Relaxed structures: Mg2FeTaO6

The amount of Cl in Mg2FeTaO6 was varied, by putting it in place of one O atom (site 1 of 2) in cells of 70, 40 and 10 atoms. In each cell the atoms and the lattice relaxed.

Mg2FeTaO6 (R3), spin-polarized, not the ground state, relaxed in PBEsol:
{"group": "R3", "cell": {"a": 5.138, "c": 13.874}, "sites": [["Fe", "3a", 0, 0, 0.2847], ["Mg", "3a", 0, 0, 0.0006], ["Mg", "3a", 0, 0, 0.5003], ["O", "9b", 0.0146, 0.3708, 0.0609], ["O", "9b", 0.019, 0.7095, 0.8922], ["Ta", "3a", 0, 0, 0.791]]}

Cl substituting for O (site 1 of 2) in Mg2FeTaO6 (R3), 2.38% Cl, spin-polarized, not the ground state, relaxed in r2SCAN:
70
Lattice="2.528 -7.4407 4.6383 -5.147 -5.979 -4.6301 7.7958 -1.4765 -4.7377" pbc="T T T"
O 3.313 -9.067 -6.295
O 3.703 -5.952 -6.252
O 0.896 -7.27 -6.206
O -1.489 -6.061 -6.171
Fe 2.717 -7.373 -5.493
Fe 5.211 -12.025 -5.317
Mg 2.73 -10.751 -4.832
Mg 0.04 -5.975 -4.655
Mg 5.217 -5.92 -4.744
O 4.271 -13.257 -3.857
Cl 1.749 -8.891 -3.896
O 6.854 -8.764 -3.852
O 4.226 -7.516 -3.914
O 7.089 -6.021 -3.94
O 4.312 -4.31 -3.856
O 6.779 -3.089 -3.899
O 1.569 -12.071 -3.846
O 4.462 -10.495 -3.838
O -1.011 -7.541 -3.778
O -3.292 -5.982 -3.787
O 1.902 -6.011 -3.795
O -0.858 -4.302 -3.825
O 1.636 -3.073 -3.844
O -0.789 -10.496 -3.732
Ta 5.141 -8.91 -2.99
Ta 7.805 -4.475 -3.036
Ta 2.628 -4.449 -2.968
Ta 2.591 -13.45 -2.934
Ta -2.541 -4.431 -2.929
Ta -0.347 -8.975 -2.683
Mg 5.15 -11.869 -2.376
Mg 7.753 -7.467 -2.445
Mg -2.687 -7.343 -2.351
Mg 5.213 -2.999 -2.385
Mg 0.02 -11.943 -2.349
Mg 0.039 -2.972 -2.341
Mg 2.554 -7.355 -2.169
O 8.624 -5.817 -1.683
O 3.268 -12.022 -1.556
O 6.009 -10.212 -1.57
O 3.614 -8.977 -1.552
O 8.807 -9.004 -1.615
O 5.877 -7.549 -1.584
O 6.237 -4.599 -1.614
O -1.858 -12.078 -1.509
O 0.745 -10.212 -1.485
O 0.645 -7.572 -1.482
O -1.755 -5.746 -1.52
O 3.455 -5.73 -1.512
O 1.053 -4.551 -1.544
O -1.845 -3.07 -1.524
O 3.327 -3.085 -1.549
O 0.876 -1.313 -1.513
O -1.731 -8.931 -1.427
Fe 7.757 -10.394 -0.767
Fe 2.572 -10.419 -0.699
Fe 5.203 -5.965 -0.731
Fe -0.022 -5.918 -0.683
Fe 2.62 -1.495 -0.709
Mg 5.161 -8.931 -0.072
Mg 2.556 -4.478 -0.057
Mg -0.001 -0.033 -0.009
Mg 0.018 -8.894 0.133
O -1.017 -10.492 0.843
O 1.89 -8.997 0.844
O 7.029 -8.996 0.786
O 4.266 -7.286 0.806
O 1.577 -6.091 0.802
O 1.69 -2.809 0.804
Ta 2.596 -7.43 1.723

Cl substituting for O (site 1 of 2) in Mg2FeTaO6 (R3), 4.17% Cl, spin-polarized, not the ground state, relaxed in r2SCAN:
40
Lattice="-0.0643 6.0307 4.74 -5.0945 2.9537 -4.5892 -5.2833 -2.988 4.7775" pbc="T T T"
Mg -7.711 1.455 -2.192
O -4.412 1.285 -1.502
O -6.903 3.156 -1.386
O -4.217 4.583 -1.327
Fe -5.115 2.968 -0.639
Mg -7.755 4.465 0.167
Mg -2.552 4.506 0.207
O -3.287 -0.077 0.913
Cl -6.059 1.477 0.931
O -0.926 1.677 0.926
O -3.585 2.893 0.918
O -3.478 6.164 0.935
O -6.18 7.396 0.969
O -8.625 -0.046 1.123
O -8.815 2.896 1.053
O -5.916 4.444 1.063
Ta -2.625 1.476 1.807
Ta -5.159 6.024 1.834
Ta -8.148 1.479 2.147
Mg -0.149 3.136 2.353
Mg -5.201 3.071 2.565
O -4.536 -1.593 3.227
O -1.931 2.897 3.228
O -4.275 4.662 3.234
O -1.562 5.949 3.221
O -4.177 1.446 3.256
O -7.118 2.861 3.332
O -6.742 5.864 3.296
O -7.086 0.208 3.364
O -9.565 4.704 3.396
Fe -5.256 0.049 4.104
Fe -7.798 4.483 4.146
Fe -2.53 4.509 4.063
Mg -5.091 5.715 4.668
Mg -5.312 -2.941 4.754
O -5.982 1.505 5.711
O -3.586 3.196 5.652
O -6.292 4.39 5.661
Ta -5.235 3.06 6.588
Mg -7.885 4.514 7.193

Cl substituting for O (site 1 of 2) in Mg2FeTaO6 (R3), 4.17% Cl, spin-polarized, not the ground state, relaxed in PBEsol:
40
Lattice="-0.0603 6.0055 4.7165 -5.0938 2.9566 -4.5901 -5.291 -3.0007 4.7814" pbc="T T T"
Mg -7.715 1.452 -2.194
O -4.412 1.335 -1.495
O -6.902 3.155 -1.379
O -4.23 4.532 -1.344
Fe -5.114 2.938 -0.677
Mg -7.767 4.453 0.161
Mg -2.552 4.494 0.201
O -3.288 -0.084 0.92
Cl -6.067 1.485 0.908
O -0.928 1.666 0.922
O -3.593 2.879 0.905
O -3.486 6.143 0.931
O -8.825 2.878 1.043
O -5.912 4.417 1.031
O -6.178 7.371 0.956
O -8.606 -0.057 1.109
Ta -2.623 1.479 1.799
Ta -5.169 5.988 1.821
Ta -8.14 1.473 2.143
Mg -0.151 3.114 2.348
Mg -5.208 3.054 2.567
O -4.544 -1.59 3.239
O -4.193 1.421 3.244
O -1.947 2.876 3.213
O -4.271 4.659 3.209
O -1.551 5.931 3.197
O -7.066 0.201 3.35
O -7.133 2.844 3.316
O -6.721 5.841 3.276
O -9.572 4.676 3.387
Fe -2.52 4.5 4.046
Fe -5.247 0.032 4.087
Fe -7.806 4.479 4.137
Mg -5.091 5.658 4.677
Mg -5.315 -2.96 4.77
O -3.593 3.167 5.648
O -6.299 4.35 5.65
O -5.98 1.466 5.692
Ta -5.244 3.018 6.581
Mg -7.877 4.481 7.163

Cl substituting for O (site 1 of 2) in Mg2FeTaO6 (R3), 16.7% Cl, spin-polarized, not the ground state, relaxed in r2SCAN:
10
Lattice="2.7319 4.6268 -0.0537 -2.6997 4.608 0.4421 -0.4527 -2.8768 4.9412" pbc="T T T"
O 1.716 2.983 0.598
Cl -1.026 1.558 1.008
O -0.947 4.683 1.546
Ta -0.479 6.334 2.381
Mg -0.381 3.371 2.983
O 0.848 1.779 3.255
O -2.215 2.985 3.638
O 0.62 5.017 3.6
Fe -0.22 0.122 4.138
Mg -2.876 1.471 5.247

Cl substituting for O (site 1 of 2) in Mg2FeTaO6 (R3), 16.7% Cl, spin-polarized, not the ground state, relaxed in PBEsol:
10
Lattice="2.7077 4.6238 -0.0328 -2.6757 4.607 0.4534 -0.4404 -2.8577 4.9256" pbc="T T T"
O 1.686 2.985 0.605
Cl -1.021 1.585 0.999
O -0.941 4.683 1.573
Ta -0.47 6.332 2.396
Mg -0.367 3.378 3.01
O 0.829 1.767 3.271
O 0.651 5.038 3.601
O -2.213 3.003 3.659
Fe -0.187 0.118 4.117
Mg -2.838 1.498 5.235
